Rb4NiO4 (C2/m)

The starting structure is a calculated one from the Open Quantum Materials Database.

The geometry is from r2SCAN (our DFT code, 500 eV cutoff) under symmetry constraints. Single-point runs followed with the hybrid HSE06 (our DFT code). Values from PBEsol (our DFT code) and the machine-learned potential MACE-MPA-0 follow a separate relaxation.

Computing times, on virtual CPUs of a shared AMD EPYC server
Method | k-points | One run
r2SCAN (our DFT code) | 7×7×6 | 94 s on 2 CPUs
r2SCAN (VASP) | 7×7×6 | not given
PBEsol (our DFT code) | 7×7×6 | 93 s on 1 CPU
r2SCAN+rVV10 (our DFT code) | 7×7×6 | 50 s on 2 CPUs
HSE06 (our DFT code) | 4×4×3 | 79 s on 2 CPUs
HISS (our DFT code) | 4×4×3 | 85 s on 2 CPUs
MACE-MPA-0 | n/a | under 1 s on 1 CPU
One run is the wall time to compute the 9-atom cell from scratch, at fixed geometry with those k-points, plus any analysis of its bands, orbitals and charges, which differs between methods.

The density of states is a broadened average over interpolated bands, and can be 20% or more from the value at the Fermi level itself. Bulk Rb4NiO4 was computed with parallel spins. At its relaxed geometry under PBEsol, the lower of two antiparallel starts ends within 15 meV per magnetic atom, so the true order is left open.

The crystal is monoclinic (C2/m). Its primitive cell in extended XYZ format, in Å:
9
Lattice="4.7163 -3.2111 0.0284 4.7163 3.2111 0.0284 -1.6977 0 5.9031" pbc="T T T"
O 5.36 -1.938 1.135
O 2.375 1.938 4.825
O 2.375 -1.938 4.825
O 5.36 1.938 1.135
Ni 0 0 0
Rb 0.754 0 3.569
Rb 6.981 0 2.391
Rb 3.324 0 0.946
Rb 4.41 0 5.014

At 0 K, PBEsol finds no imaginary vibration at the zone centre.

Band gap (eV): r2SCAN gives 0.26, HSE06 gives 1.55, PBEsol gives 0.00
Formation energy (eV/atom): r2SCAN gives −1.203, PBEsol gives −1.081
Spin moment per atom (μB): r2SCAN gives 0.22, HSE06 gives 0.22, PBEsol gives 0.22
Volume per atom (Å³): r2SCAN gives 19.90, PBEsol gives 19.52, MACE-MPA-0 gives 22.42
Bulk modulus (GPa): PBEsol gives 29, MACE-MPA-0 gives 24
Density of states at E_F (states/eV per atom): PBEsol gives 0.94

The r2SCAN gap is so narrow that the bands may be crossed or inverted. PBEsol+DMFT in the program w2dynamics has no result, as its Monte Carlo chains stayed in different states.